Relaxed structures: WMoSe2Te2

In WMoSe2Te2, every Mo atom was replaced by Ti, Ta or Re. Each began in the structure of WMoSe2Te2, and the atoms and the lattice relaxed within its symmetry.

WTiSe2Te2 (P3m1), relaxed in PBE+D3(BJ) (GPAW):
{"group": "P3m1", "cell": {"a": 3.446, "c": 13.119}, "sites": [["Se", "1a", 0, 0, 0.8771], ["Se", "1b", "1/3", "2/3", 0.3792], ["Te", "1a", 0, 0, 0.6133], ["Te", "1b", "1/3", "2/3", 0.1139], ["Ti", "1a", 0, 0, 0.2616], ["W", "1b", "1/3", "2/3", 0.755]]}

WTaSe2Te2 (P3m1), relaxed in PBE+D3(BJ) (GPAW):
{"group": "P3m1", "cell": {"a": 3.455, "c": 13.132}, "sites": [["Se", "1a", 0, 0, 0.8772], ["Se", "1b", "1/3", "2/3", 0.3833], ["Ta", "1a", 0, 0, 0.2585], ["Te", "1a", 0, 0, 0.6141], ["Te", "1b", "1/3", "2/3", 0.1116], ["W", "1b", "1/3", "2/3", 0.7552]]}

WReSe2Te2 (P3m1), unstable to distortion according to a learned potential, relaxed in PBE+D3(BJ) (GPAW):
{"group": "P3m1", "cell": {"a": 3.361, "c": 13.197}, "sites": [["Re", "1a", 0, 0, 0.2588], ["Se", "1a", 0, 0, 0.881], ["Se", "1b", "1/3", "2/3", 0.378], ["Te", "1a", 0, 0, 0.6132], ["Te", "1b", "1/3", "2/3", 0.1125], ["W", "1b", "1/3", "2/3", 0.7566]]}
